Relaxed structures: Ta2NbC3

One point defect at a time was put into Ta2NbC3: Nb vacancy; Nb-on-Ta antisite. The perfect cell has 24 atoms. Its lattice was held, and the atoms relaxed.

A neutral Nb vacancy in Ta2NbC3 (P-3m1), 24-atom cell, relaxed in PBEsol (VASP):
{"group": "P-3m1", "cell": {"a": 6.288, "c": 7.695}, "sites": [["C", "1b", 0, 0, 0.5], ["C", "2d", "1/3", "2/3", 0.1674], ["C", "3f", 0, 0.5, 0.5], ["C", "6i", 0.1689, 0.3378, 0.8299], ["Nb", "3e", 0, 0.5, 0], ["Ta", "2d", "1/3", "2/3", 0.6541], ["Ta", "6i", 0.1635, 0.3271, 0.3239]]}
